Relaxed structures: Au2Cu3Zn3

One point defect at a time was put into Au2Cu3Zn3: Au vacancy; Zn-on-Au antisite; C interstitial. The perfect cell has 32 atoms. Its lattice was held, and the atoms relaxed.

Au2Cu3Zn3 (Pmmm), relaxed in r2SCAN:
{"group": "Pmmm", "cell": {"a": 3.867, "b": 3.869, "c": 7.393}, "sites": [["Au", "2s", 0.5, 0, 0.2485], ["Cu", "1a", 0, 0, 0], ["Cu", "2r", 0, 0.5, 0.2469], ["Zn", "1c", 0, 0, 0.5], ["Zn", "1f", 0.5, 0.5, 0], ["Zn", "1h", 0.5, 0.5, 0.5]]}

Au2Cu3Zn3 (Pmmm), relaxed in PBEsol:
{"group": "Pmmm", "cell": {"a": 3.832, "b": 3.837, "c": 7.398}, "sites": [["Au", "2t", 0.5, 0.5, 0.2485], ["Cu", "1e", 0, 0.5, 0], ["Cu", "2q", 0, 0, 0.247], ["Zn", "1b", 0.5, 0, 0], ["Zn", "1d", 0.5, 0, 0.5], ["Zn", "1g", 0, 0.5, 0.5]]}

A neutral Au vacancy in Au2Cu3Zn3 (Pmmm), 32-atom cell, relaxed in r2SCAN:
{"group": "Fmm2", "cell": {"a": 7.739, "b": 15.468, "c": 14.785}, "sites": [["Au", "4a", 0, 0, 0.0022], ["Au", "4a", 0, 0, 0.4981], ["Au", "4a", 0, 0, 0.7483], ["Au", "8c", 0, 0.2459, 0.2495], ["Au", "8c", 0, 0.2488, 0.4995], ["Cu", "8c", 0, 0.1206, 0.1291], ["Cu", "8c", 0, 0.1253, 0.6251], ["Cu", "16e", 0.2473, 0.1246, 0.7487], ["Cu", "16e", 0.2498, 0.1244, 0.5035], ["Zn", "8b", 0.25, 0.25, 0.1252], ["Zn", "8b", 0.25, 0.25, 0.3752], ["Zn", "8c", 0, 0.1181, 0.3674], ["Zn", "8c", 0, 0.125, 0.8751], ["Zn", "8d", 0.2422, 0, 0.1302], ["Zn", "8d", 0.2471, 0, 0.3702]]}

A neutral Au vacancy in Au2Cu3Zn3 (Pmmm), 32-atom cell, relaxed in PBEsol:
{"group": "Fmm2", "cell": {"a": 7.674, "b": 15.329, "c": 14.796}, "sites": [["Au", "4a", 0, 0, 0.002], ["Au", "4a", 0, 0, 0.4987], ["Au", "4a", 0, 0, 0.7484], ["Au", "8c", 0, 0.2463, 0.2495], ["Au", "8c", 0, 0.2488, 0.4996], ["Cu", "8c", 0, 0.1212, 0.1287], ["Cu", "8c", 0, 0.1251, 0.6252], ["Cu", "16e", 0.2478, 0.1245, 0.7488], ["Cu", "16e", 0.2499, 0.1243, 0.0032], ["Zn", "8b", 0.25, 0.25, 0.1252], ["Zn", "8b", 0.25, 0.25, 0.3751], ["Zn", "8c", 0, 0.1185, 0.3679], ["Zn", "8c", 0, 0.125, 0.8751], ["Zn", "8d", 0.2416, 0, 0.1304], ["Zn", "8d", 0.2466, 0, 0.3703]]}

A neutral Zn-on-Au antisite in Au2Cu3Zn3 (Pmmm), 32-atom cell, relaxed in r2SCAN:
{"group": "Fmm2", "cell": {"a": 7.739, "b": 15.468, "c": 14.785}, "sites": [["Au", "4a", 0, 0, 0.5013], ["Au", "4a", 0, 0, 0.7492], ["Au", "4a", 0, 0, 0.9992], ["Au", "8c", 0, 0.2494, 0.7494], ["Au", "8c", 0, 0.2495, 0.001], ["Cu", "8c", 0, 0.1222, 0.127], ["Cu", "8c", 0, 0.1251, 0.6256], ["Cu", "16e", 0.2451, 0.1223, 0.2488], ["Cu", "16e", 0.2496, 0.1251, 0.502], ["Zn", "4a", 0, 0, 0.2455], ["Zn", "8b", 0.25, 0.25, 0.1257], ["Zn", "8b", 0.25, 0.25, 0.3749], ["Zn", "8c", 0, 0.1235, 0.3739], ["Zn", "8c", 0, 0.1247, 0.8745], ["Zn", "8d", 0.2463, 0, 0.3737], ["Zn", "8d", 0.2488, 0, 0.1251]]}

A neutral Zn-on-Au antisite in Au2Cu3Zn3 (Pmmm), 32-atom cell, relaxed in PBEsol:
{"group": "Fmm2", "cell": {"a": 7.674, "b": 15.329, "c": 14.796}, "sites": [["Au", "4a", 0, 0, 0.5011], ["Au", "4a", 0, 0, 0.7492], ["Au", "4a", 0, 0, 0.9994], ["Au", "8c", 0, 0.2495, 0.001], ["Au", "8c", 0, 0.2497, 0.7494], ["Cu", "8c", 0, 0.1224, 0.1269], ["Cu", "8c", 0, 0.1251, 0.6255], ["Cu", "16e", 0.2457, 0.1225, 0.2488], ["Cu", "16e", 0.2496, 0.1251, 0.502], ["Zn", "4a", 0, 0, 0.2455], ["Zn", "8b", 0.25, 0.25, 0.1257], ["Zn", "8b", 0.25, 0.25, 0.3749], ["Zn", "8c", 0, 0.1236, 0.374], ["Zn", "8c", 0, 0.1247, 0.8746], ["Zn", "8d", 0.2466, 0, 0.3737], ["Zn", "8d", 0.2491, 0, 0.1251]]}

A neutral C interstitial in Au2Cu3Zn3 (Pmmm), 32-atom cell, relaxed in r2SCAN:
{"group": "Fmmm", "cell": {"a": 7.739, "b": 14.785, "c": 15.468}, "sites": [["Au", "32p", 0.2442, 0.1266, 0.126], ["C", "4b", 0, 0, 0.5], ["Cu", "8e", 0.25, 0.25, 0], ["Cu", "8f", 0.25, 0.25, 0.25], ["Cu", "8h", 0, 0.128, 0], ["Cu", "8h", 0, 0.1337, 0.5], ["Cu", "16m", 0, 0.1281, 0.2522], ["Zn", "8d", 0.25, 0, 0.25], ["Zn", "8g", 0.236, 0, 0], ["Zn", "8i", 0, 0, 0.1246], ["Zn", "8i", 0, 0, 0.3672], ["Zn", "16m", 0, 0.2483, 0.3744]]}

A neutral C interstitial in Au2Cu3Zn3 (Pmmm), 32-atom cell, relaxed in PBEsol:
{"group": "Fmmm", "cell": {"a": 7.674, "b": 14.796, "c": 15.329}, "sites": [["Au", "32p", 0.245, 0.1265, 0.1258], ["C", "4b", 0, 0, 0.5], ["Cu", "8e", 0.25, 0.25, 0], ["Cu", "8f", 0.25, 0.25, 0.25], ["Cu", "8h", 0, 0.1279, 0], ["Cu", "8h", 0, 0.1327, 0.5], ["Cu", "16m", 0, 0.1282, 0.2518], ["Zn", "8d", 0.25, 0, 0.25], ["Zn", "8g", 0.2349, 0, 0], ["Zn", "8i", 0, 0, 0.1254], ["Zn", "8i", 0, 0, 0.3667], ["Zn", "16m", 0, 0.2486, 0.3746]]}
